Relaxed structures: Au3NbTe4

In Au3NbTe4, one Au atom in 12 was replaced by Mg, Cd or Pb. All runs used one cell of 32 atoms, in which the atoms and the lattice relaxed.

Au3NbTe4 (P-43m), relaxed in PBEsol (Quantum ESPRESSO):
{"group": "P-43m", "cell": {"a": 6.215}, "sites": [["Au", "3c", 0, 0.5, 0.5], ["Nb", "1b", 0.5, 0.5, 0.5], ["Te", "4e", 0.2467, 0.2467, 0.7533]]}

Au3NbTe4 (P-43m), relaxed in mBEEF (VASP):
{"group": "P-43m", "cell": {"a": 6.227}, "sites": [["Au", "3c", 0, 0.5, 0.5], ["Nb", "1b", 0.5, 0.5, 0.5], ["Te", "4e", 0.2515, 0.2515, 0.7485]]}

Au3NbTe4 (P-43m), relaxed in AM05 (SIESTA):
{"group": "P-43m", "cell": {"a": 6.245}, "sites": [["Au", "3c", 0, 0.5, 0.5], ["Nb", "1b", 0.5, 0.5, 0.5], ["Te", "4e", 0.2471, 0.2471, 0.7529]]}

Mg substituting for Au in Au3NbTe4 (P-43m), 1 in 12, relaxed in r2SCAN (our DFT code):
{"group": "I-42m", "cell": {"a": 12.476, "c": 12.91}, "sites": [["Au", "2b", 0, 0, 0.5], ["Au", "4c", 0, 0.5, 0], ["Au", "16j", 0.0041, 0.25, 0.7469], ["Mg", "2a", 0, 0, 0], ["Nb", "4d", 0, 0.5, 0.25], ["Nb", "4e", 0, 0, 0.2623], ["Te", "8i", 0.1229, 0.1229, 0.1312], ["Te", "8i", 0.127, 0.127, 0.62], ["Te", "16j", 0.1246, 0.3753, 0.3738]]}

Mg substituting for Au in Au3NbTe4 (P-43m), 1 in 12, relaxed in PBEsol (Quantum ESPRESSO):
{"group": "I-42m", "cell": {"a": 12.343, "c": 12.777}, "sites": [["Au", "2b", 0, 0, 0.5], ["Au", "4c", 0, 0.5, 0], ["Au", "16j", 0.0041, 0.2499, 0.747], ["Mg", "2a", 0, 0, 0], ["Nb", "4d", 0, 0.5, 0.25], ["Nb", "4e", 0, 0, 0.2627], ["Te", "8i", 0.1244, 0.1244, 0.1303], ["Te", "8i", 0.1287, 0.1287, 0.6182], ["Te", "16j", 0.1261, 0.3737, 0.3754]]}

Mg substituting for Au in Au3NbTe4 (P-43m), 1 in 12, relaxed in mBEEF (VASP):
{"group": "I-42m", "cell": {"a": 12.381, "c": 12.807}, "sites": [["Au", "2b", 0, 0, 0.5], ["Au", "4c", 0, 0.5, 0], ["Au", "16j", 0.0038, 0.2501, 0.747], ["Mg", "2a", 0, 0, 0], ["Nb", "4d", 0, 0.5, 0.25], ["Nb", "4e", 0, 0, 0.2622], ["Te", "8i", 0.1231, 0.1231, 0.1332], ["Te", "8i", 0.1261, 0.1261, 0.6211], ["Te", "16j", 0.1237, 0.3762, 0.8731]]}

Mg substituting for Au in Au3NbTe4 (P-43m), 1 in 12, relaxed in AM05 (SIESTA):
{"group": "I-42m", "cell": {"a": 12.374, "c": 12.922}, "sites": [["Au", "2b", 0, 0, 0.5], ["Au", "4c", 0, 0.5, 0], ["Au", "16j", 0.0061, 0.2495, 0.747], ["Mg", "2a", 0, 0, 0], ["Nb", "4d", 0, 0.5, 0.25], ["Nb", "4e", 0, 0, 0.2653], ["Te", "8i", 0.1233, 0.1233, 0.132], ["Te", "8i", 0.1294, 0.1294, 0.6168], ["Te", "16j", 0.1252, 0.3733, 0.3749]]}

Cd substituting for Au in Au3NbTe4 (P-43m), 1 in 12, spin-polarized, relaxed in r2SCAN (our DFT code):
{"group": "I-42m", "cell": {"a": 12.491, "c": 12.961}, "sites": [["Au", "2b", 0, 0, 0.5], ["Au", "4c", 0, 0.5, 0], ["Au", "16j", 0.0049, 0.251, 0.7447], ["Cd", "2a", 0, 0, 0], ["Nb", "4d", 0, 0.5, 0.25], ["Nb", "4e", 0, 0, 0.2662], ["Te", "8i", 0.1229, 0.1229, 0.1362], ["Te", "8i", 0.1282, 0.1282, 0.6185], ["Te", "16j", 0.1237, 0.3752, 0.8737]]}

Cd substituting for Au in Au3NbTe4 (P-43m), 1 in 12, spin-polarized, relaxed in PBEsol (Quantum ESPRESSO):
{"group": "I-42m", "cell": {"a": 12.351, "c": 12.82}, "sites": [["Au", "2b", 0, 0, 0.5], ["Au", "4c", 0, 0.5, 0], ["Au", "16j", 0.0042, 0.2507, 0.7447], ["Cd", "2a", 0, 0, 0], ["Nb", "4d", 0, 0.5, 0.25], ["Nb", "4e", 0, 0, 0.2647], ["Te", "8i", 0.1248, 0.1248, 0.1341], ["Te", "8i", 0.1292, 0.1292, 0.6172], ["Te", "16j", 0.1252, 0.3732, 0.8756]]}

Cd substituting for Au in Au3NbTe4 (P-43m), 1 in 12, spin-polarized, relaxed in mBEEF (VASP):
{"group": "I-42m", "cell": {"a": 12.395, "c": 12.859}, "sites": [["Au", "2b", 0, 0, 0.5], ["Au", "4c", 0, 0.5, 0], ["Au", "16j", 0.0044, 0.2511, 0.7445], ["Cd", "2a", 0, 0, 0], ["Nb", "4d", 0, 0.5, 0.25], ["Nb", "4e", 0, 0, 0.2662], ["Te", "8i", 0.1229, 0.1229, 0.1382], ["Te", "8i", 0.1273, 0.1273, 0.6195], ["Te", "16j", 0.1227, 0.3757, 0.873]]}

Cd substituting for Au in Au3NbTe4 (P-43m), 1 in 12, spin-polarized, relaxed in AM05 (SIESTA):
{"group": "I-42m", "cell": {"a": 12.385, "c": 12.94}, "sites": [["Au", "2b", 0, 0, 0.5], ["Au", "4c", 0, 0.5, 0], ["Au", "16j", 0.0055, 0.2503, 0.744], ["Cd", "2a", 0, 0, 0], ["Nb", "4d", 0, 0.5, 0.25], ["Nb", "4e", 0, 0, 0.2678], ["Te", "8i", 0.123, 0.123, 0.1355], ["Te", "8i", 0.1301, 0.1301, 0.6157], ["Te", "16j", 0.1251, 0.3735, 0.8749]]}

Pb substituting for Au in Au3NbTe4 (P-43m), 1 in 12, relaxed in r2SCAN (our DFT code):
{"group": "I-42m", "cell": {"a": 12.409, "c": 13.692}, "sites": [["Au", "2b", 0, 0, 0.5], ["Au", "4c", 0, 0.5, 0], ["Au", "16j", 0.0099, 0.2553, 0.7358], ["Nb", "4d", 0, 0.5, 0.25], ["Nb", "4e", 0, 0, 0.2772], ["Pb", "2a", 0, 0, 0], ["Te", "8i", 0.1223, 0.1223, 0.1586], ["Te", "8i", 0.1292, 0.1292, 0.6147], ["Te", "16j", 0.1182, 0.3751, 0.8732]]}

Pb substituting for Au in Au3NbTe4 (P-43m), 1 in 12, relaxed in PBEsol (Quantum ESPRESSO):
{"group": "I-42m", "cell": {"a": 12.286, "c": 13.485}, "sites": [["Au", "2b", 0, 0, 0.5], ["Au", "4c", 0, 0.5, 0], ["Au", "16j", 0.0099, 0.2548, 0.7364], ["Nb", "4d", 0, 0.5, 0.25], ["Nb", "4e", 0, 0, 0.2773], ["Pb", "2a", 0, 0, 0], ["Te", "8i", 0.1239, 0.1239, 0.1565], ["Te", "8i", 0.1311, 0.1311, 0.6129], ["Te", "16j", 0.1203, 0.3737, 0.8745]]}

Pb substituting for Au in Au3NbTe4 (P-43m), 1 in 12, relaxed in mBEEF (VASP):
{"group": "I-42m", "cell": {"a": 12.316, "c": 13.546}, "sites": [["Au", "2b", 0, 0, 0.5], ["Au", "4c", 0, 0.5, 0], ["Au", "16j", 0.008, 0.2546, 0.7368], ["Nb", "4d", 0, 0.5, 0.25], ["Nb", "4e", 0, 0, 0.2759], ["Pb", "2a", 0, 0, 0], ["Te", "8i", 0.1226, 0.1226, 0.1583], ["Te", "8i", 0.1282, 0.1282, 0.6166], ["Te", "16j", 0.1175, 0.376, 0.8727]]}

Pb substituting for Au in Au3NbTe4 (P-43m), 1 in 12, relaxed in AM05 (SIESTA):
{"group": "I-42m", "cell": {"a": 12.303, "c": 13.676}, "sites": [["Au", "2b", 0, 0, 0.5], ["Au", "4c", 0, 0.5, 0], ["Au", "16j", 0.0125, 0.2554, 0.7373], ["Nb", "4d", 0, 0.5, 0.25], ["Nb", "4e", 0, 0, 0.2785], ["Pb", "2a", 0, 0, 0], ["Te", "8i", 0.1225, 0.1225, 0.1577], ["Te", "8i", 0.131, 0.131, 0.6126], ["Te", "16j", 0.121, 0.3753, 0.8747]]}
